Relaxed structures: Pb3Sn3Se2Te4

One point defect at a time was put into Pb3Sn3Se2Te4: Se-on-Sn antisite (site 2 of 2); Sn interstitial. The perfect cell has 36 atoms. Its lattice was held, and the atoms relaxed.

Pb3Sn3Se2Te4 (P-1), relaxed in PBEsol:
{"group": "P-1", "cell": {"a": 4.414, "b": 8.857, "c": 9.91, "alpha": 103.38, "beta": 102.87, "gamma": 90.0}, "sites": [["Pb", "1c", 0, 0.5, 0], ["Pb", "2i", 0.3269, 0.155, 0.6548], ["Se", "2i", 0.1597, 0.0886, 0.323], ["Sn", "1a", 0, 0, 0], ["Sn", "2i", 0.3359, 0.6838, 0.6685], ["Te", "2i", 0.1683, 0.5803, 0.3393], ["Te", "2i", 0.4967, 0.2436, 0.9943]]}

Pb3Sn3Se2Te4 (P-1), relaxed in r2SCAN:
{"group": "P-1", "cell": {"a": 4.47, "b": 9.008, "c": 10.058, "alpha": 76.41, "beta": 77.16, "gamma": 90.0}, "sites": [["Pb", "1c", 0, 0.5, 0], ["Pb", "2i", 0.3248, 0.1615, 0.3431], ["Se", "2i", 0.1579, 0.0941, 0.678], ["Sn", "1a", 0, 0, 0], ["Sn", "2i", 0.3312, 0.69, 0.332], ["Te", "2i", 0.1683, 0.5855, 0.66], ["Te", "2i", 0.4964, 0.2432, 0.0067]]}

Pb3Sn3Se2Te4 (P-1), relaxed in PBE0:
{"group": "P-1", "cell": {"a": 4.462, "b": 9.008, "c": 10.044, "alpha": 103.61, "beta": 102.83, "gamma": 90.0}, "sites": [["Pb", "1c", 0, 0.5, 0], ["Pb", "2i", 0.3298, 0.1629, 0.6574], ["Se", "2i", 0.1609, 0.0942, 0.3225], ["Sn", "1a", 0, 0, 0], ["Sn", "2i", 0.335, 0.6907, 0.668], ["Te", "2i", 0.1694, 0.5859, 0.3398], ["Te", "2i", 0.4966, 0.2435, 0.9934]]}

Pb3Sn3Se2Te4 (P-1), relaxed in HSE06:
{"group": "P-1", "cell": {"a": 4.462, "b": 8.994, "c": 10.031, "alpha": 76.48, "beta": 77.15, "gamma": 90.0}, "sites": [["Pb", "1c", 0, 0.5, 0], ["Pb", "2i", 0.3296, 0.1612, 0.3426], ["Se", "2i", 0.1612, 0.0932, 0.6772], ["Sn", "1a", 0, 0, 0], ["Sn", "2i", 0.3347, 0.6889, 0.3321], ["Te", "2i", 0.1694, 0.5848, 0.6603], ["Te", "2i", 0.4969, 0.2435, 0.0061]]}

A neutral Se-on-Sn antisite (site 2 of 2) in Pb3Sn3Se2Te4 (P-1), 36-atom cell, relaxed in PBEsol:
36
Lattice="2.0711 4.4139 -8.6114 -9.6611 -2.207 0.0352 -2.0711 8.8279 8.6114" pbc="T T T"
Sn -4.949 4.413 -5.827
Te -2.008 4.525 -5.102
Pb -8.505 2.244 -4.27
Pb -8.61 6.619 -4.256
Te -5.353 2.212 -3.561
Te -5.543 6.627 -3.617
Se -2.329 2.139 -2.733
Sn -2.516 6.583 -2.72
Te 0.255 2.25 -2.171
Te -9.123 4.427 -2.074
Te 0.495 11.045 -2.1
Pb -5.915 -0.041 -1.313
Pb -5.928 4.377 -1.31
Pb -5.961 8.788 -1.314
Se -3 8.828 -0.782
Se -2.993 4.558 -0.733
Se -3.159 -0.192 -0.617
Sn -9.594 6.627 0.038
Sn -9.66 2.248 0.07
Sn -9.566 11.025 0.08
Se -6.816 2.217 0.725
Se -6.793 6.631 0.756
Se -6.802 11.04 0.764
Pb -3.619 2.186 1.31
Pb -3.636 6.645 1.361
Pb -3.623 11.002 1.358
Te -0.569 2.247 2.065
Te -0.593 6.647 2.1
Te -0.57 11.049 2.101
Sn -7.082 4.384 2.736
Sn -7.093 8.8 2.78
Te -4.177 4.427 3.59
Te -4.207 8.873 3.768
Pb -1.038 8.815 4.313
Te -7.653 6.608 5.003
Sn -4.633 6.583 5.907

A neutral Se-on-Sn antisite (site 2 of 2) in Pb3Sn3Se2Te4 (P-1), 36-atom cell, relaxed in r2SCAN:
36
Lattice="2.1206 4.4701 -8.755 -9.8061 -2.235 0.0564 -2.1206 8.9402 8.755" pbc="T T T"
Sn -5.034 4.599 -5.971
Te -2.147 4.65 -5.343
Pb 1.027 8.905 -4.356
Pb -8.666 2.251 -4.319
Te -5.614 2.217 -3.658
Te -5.719 6.696 -3.657
Se -1.94 2.028 -2.854
Sn -2.607 6.747 -2.718
Te -9.265 -0.047 -2.053
Te 0.44 6.678 -2.13
Te 0.47 11.144 -2.098
Pb -5.857 -0.044 -1.475
Pb -6.051 4.566 -1.351
Pb -6.026 8.928 -1.375
Se -3.121 8.878 -0.835
Se -3.185 4.797 -0.718
Se -3.165 -0.359 -0.638
Sn -9.743 2.279 0.146
Sn -9.638 6.656 0.067
Sn -9.666 11.136 0.14
Se -6.923 6.6 0.732
Se -7.017 2.252 0.804
Se -6.936 11.151 0.843
Pb -3.65 2.27 1.287
Pb -3.636 6.717 1.319
Pb -3.668 11.205 1.469
Te -0.67 2.23 2.115
Te -0.661 6.686 2.157
Te -0.54 11.138 2.195
Sn -7.166 4.471 2.71
Sn -7.248 9.171 2.881
Te -4.297 4.462 3.531
Te -4.292 9.103 4.103
Pb -10.776 6.634 4.444
Te -7.783 6.661 5.136
Sn -4.681 6.641 6.107

A neutral Se-on-Sn antisite (site 2 of 2) in Pb3Sn3Se2Te4 (P-1), 36-atom cell, relaxed in HSE06:
36
Lattice="2.1107 4.4616 -8.7425 -9.7798 -2.2308 0.0516 -2.1107 8.9232 8.7425" pbc="T T T"
Sn -5.036 4.618 -5.956
Te -2.127 4.679 -5.31
Pb 1.015 8.886 -4.358
Pb -8.64 2.252 -4.324
Te -5.582 2.201 -3.639
Te -5.685 6.689 -3.639
Se -2.004 2.014 -2.947
Sn -2.599 6.751 -2.736
Te 0.443 2.163 -2.148
Te 0.474 6.664 -2.127
Te 0.494 11.112 -2.094
Pb -5.856 -0.03 -1.459
Pb -6.045 4.568 -1.365
Pb -6.026 8.928 -1.351
Se -3.091 8.866 -0.794
Se -3.127 4.754 -0.747
Se -3.157 -0.307 -0.629
Sn -9.744 2.274 0.121
Sn -9.627 6.645 0.062
Sn -9.674 11.099 0.138
Se -6.976 2.236 0.805
Se -6.884 6.589 0.755
Se -6.917 11.117 0.847
Pb -3.656 2.292 1.314
Pb -3.594 6.669 1.254
Pb -3.687 11.219 1.454
Te -0.647 2.217 2.113
Te -0.625 6.658 2.153
Te -0.555 11.105 2.194
Sn -7.146 4.468 2.703
Sn -7.255 9.136 2.874
Te -4.264 4.49 3.565
Te -4.254 9.036 4.084
Pb -10.732 6.598 4.432
Te -7.743 6.642 5.147
Sn -4.671 6.626 6.116

A neutral Sn interstitial in Pb3Sn3Se2Te4 (P-1), 36-atom cell, relaxed in PBEsol:
37
Lattice="2.0711 4.4139 -8.6114 -9.6611 -2.207 0.0352 -2.0711 8.8279 8.6114" pbc="T T T"
Sn -4.024 4.513 -6.749
Sn -6.196 4.397 -4.853
Te -1.989 4.374 -4.604
Pb -8.58 2.247 -4.2
Te -5.458 6.846 -3.494
Te -5.326 2.026 -3.3
Sn -2.552 6.688 -2.67
Sn -2.408 2.127 -2.618
Te 0.481 6.692 -2.055
Te -9.123 8.731 -2.085
Te -8.968 0.018 -1.955
Pb -5.923 -0.181 -1.26
Pb -6.105 4.498 -1.247
Pb -6.08 8.843 -1.155
Se -2.876 -0.217 -0.754
Se -3.146 4.554 -0.714
Se -2.973 8.887 -0.593
Sn -0.211 4.475 -0.013
Sn -0.091 8.841 0.049
Sn -0.051 13.149 -0.046
Se -7.131 2.52 0.762
Se -6.777 6.647 0.863
Se -6.891 10.787 0.911
Pb -3.894 2.331 1.115
Pb -3.714 6.65 1.376
Pb -3.578 11.044 1.367
Te -0.991 2.149 1.834
Te -0.652 6.646 2.161
Te -0.572 11.055 2.19
Sn -7.247 4.49 2.759
Sn -7.138 8.755 2.885
Te -4.215 4.316 3.567
Te -4.161 8.848 3.743
Pb -1.163 4.342 4.23
Pb -1.059 8.845 4.389
Te -7.617 6.553 5.148
Sn -4.612 6.593 5.894

A neutral Sn interstitial in Pb3Sn3Se2Te4 (P-1), 36-atom cell, relaxed in r2SCAN:
37
Lattice="2.1206 4.4701 -8.755 -9.8061 -2.235 0.0564 -2.1206 8.9402 8.755" pbc="T T T"
Sn -3.973 4.602 -6.892
Sn -6.187 4.285 -5.055
Te -2.037 4.406 -4.63
Pb -8.724 2.329 -4.272
Te -5.639 6.739 -3.613
Te -5.368 2.115 -3.179
Sn -2.655 6.731 -2.809
Sn -2.438 2.124 -2.687
Te 0.44 6.792 -2.085
Te -9.233 8.865 -2.053
Te -9.051 0.049 -1.935
Pb -6.047 -0.213 -1.294
Pb -6.243 4.524 -1.23
Pb -6.21 8.897 -1.216
Se -2.815 -0.286 -0.749
Se -3.245 4.786 -0.68
Se -2.997 9.011 -0.564
Sn -0.187 4.563 -0.001
Sn -0.166 8.961 0.035
Sn -0.061 13.342 -0.043
Se -7.289 2.557 0.856
Se -6.797 10.836 0.927
Se -6.891 6.73 0.993
Pb -3.917 2.501 1.051
Pb -3.573 11.131 1.327
Pb -3.778 6.772 1.382
Te -1.07 2.228 1.897
Te -0.695 6.753 2.225
Te -10.334 8.978 2.33
Sn -7.414 4.521 2.834
Sn -7.246 8.836 2.846
Te -4.326 4.346 3.559
Te -4.197 9.006 3.91
Pb -1.272 4.435 4.296
Pb -10.886 6.748 4.528
Te -7.702 6.609 5.324
Sn -4.697 6.718 5.993

A neutral Sn interstitial in Pb3Sn3Se2Te4 (P-1), 36-atom cell, relaxed in PBE0:
37
Lattice="2.1204 4.4615 -8.7552 -9.7929 -2.2308 0.0594 -2.1204 8.9231 8.7552" pbc="T T T"
Sn -3.983 4.546 -6.869
Sn -6.193 4.278 -5.025
Te -2.041 4.413 -4.629
Pb -8.702 2.323 -4.257
Te -5.64 6.745 -3.627
Te -5.359 2.088 -3.187
Sn -2.656 6.741 -2.824
Sn -2.432 2.128 -2.681
Te 0.429 6.785 -2.092
Te -9.221 8.85 -2.062
Te -9.042 0.061 -1.947
Pb -6.03 -0.21 -1.296
Pb -6.235 4.518 -1.268
Pb -6.191 8.898 -1.212
Se -2.839 -0.274 -0.735
Se -3.244 4.736 -0.673
Se -3.011 8.994 -0.561
Sn -0.163 4.552 -0.006
Sn -0.141 8.943 0.043
Sn -0.061 13.322 -0.029
Se -7.239 2.554 0.837
Se -6.822 10.81 0.939
Se -6.9 6.711 0.967
Pb -3.901 2.506 1.092
Pb -3.555 11.101 1.34
Pb -3.765 6.744 1.369
Te -1.048 2.219 1.884
Te -0.705 6.736 2.218
Te -10.328 8.963 2.336
Sn -7.399 4.509 2.802
Sn -7.23 8.806 2.856
Te -4.322 4.345 3.572
Te -4.192 8.992 3.91
Pb -1.262 4.436 4.307
Pb -10.865 6.726 4.54
Te -7.701 6.597 5.332
Sn -4.691 6.729 6.018

A neutral Sn interstitial in Pb3Sn3Se2Te4 (P-1), 36-atom cell, relaxed in HSE06:
37
Lattice="2.1107 4.4616 -8.7425 -9.7798 -2.2308 0.0516 -2.1107 8.9232 8.7425" pbc="T T T"
Sn -3.992 4.545 -6.875
Sn -6.191 4.315 -5.008
Te -2.037 4.419 -4.639
Pb -8.694 2.317 -4.248
Te -5.618 6.782 -3.606
Te -5.376 2.075 -3.219
Sn -2.644 6.74 -2.803
Sn -2.438 2.124 -2.691
Te 0.438 6.784 -2.086
Te -9.222 8.849 -2.069
Te -9.051 0.055 -1.958
Pb -6.016 -0.206 -1.301
Pb -6.221 4.521 -1.267
Pb -6.186 8.906 -1.202
Se -2.853 -0.259 -0.747
Se -3.22 4.701 -0.684
Se -3.013 8.991 -0.575
Sn -0.163 4.551 -0.005
Sn -0.058 13.32 -0.028
Sn -0.134 8.946 0.051
Se -7.212 2.558 0.829
Se -6.858 10.823 0.943
Se -6.888 6.712 0.952
Pb -3.89 2.478 1.105
Pb -3.56 11.107 1.338
Pb -3.754 6.733 1.367
Te -1.02 2.218 1.88
Te -0.692 6.732 2.211
Te -0.547 11.192 2.265
Sn -7.374 4.514 2.801
Sn -7.223 8.812 2.868
Te -4.302 4.351 3.578
Te -4.193 8.977 3.874
Pb -1.24 4.433 4.309
Pb -10.848 6.724 4.525
Te -7.697 6.597 5.305
Sn -4.682 6.718 6.003
